Monoclinic AgAu5S2F4 from first principles

This crystal was built from Ag3SF2 (Immm) by replacing 83.3% of the Ag by Au in an ordered pattern.

The geometry is from PBEsol (420 eV cutoff) under symmetry constraints. Values from r2SCAN follow a separate relaxation.

Computing times, on virtual CPUs of a shared AMD EPYC server
Method | k-points | One run
PBEsol | 6×6×6 | 70 s on 1 CPU
r2SCAN | 6×6×6 | 63 s on 1 CPU
One run is the wall time to compute the 12-atom cell from scratch, at fixed geometry with those k-points, plus any analysis of its bands, orbitals and charges, which differs between methods.

A machine-learned potential finds that this structure, once disturbed, distorts and gains at least 125 meV per atom. The formation energy's elemental references include the S8 molecule. The density of states is a broadened average over interpolated bands, and can be 20% or more from the value at the Fermi level itself.

The crystal is monoclinic (C2/m). Its primitive cell in fractional coordinates:
a, b, c = 5.908, 5.919, 6.703 Å; α, β, γ = 82.73°, 116.15°, 106.69°
F 0.4949 0.7487 0.4998
F 0.0048 0.2513 0.4998
F 0.9952 0.7487 0.5002
F 0.5051 0.2513 0.5002
S 0.2444 0.7578 0
S 0.7556 0.2422 0
Au 0 0 0
Au 0.1369 0.5 0.2738
Au 0.6388 0 0.2776
Au 0.3612 0 0.7224
Au 0.8631 0.5 0.7262
Ag 0.5 0.5 0

At 0 K, PBEsol finds it unstable, with imaginary vibration at the zone centre (down to 66i cm⁻¹).

Formation energy (eV/atom): PBEsol gives −0.366, r2SCAN gives −0.495
Volume per atom (Å³): PBEsol gives 16.79, r2SCAN gives 17.03
Density of states within 0.4 eV of E_F (states/eV per atom): PBEsol gives 0.18, r2SCAN gives 0.17

It has no band gap in PBEsol. The machine-learned potential SevenNet-0 has no result, as it relaxes the crystal to another structure.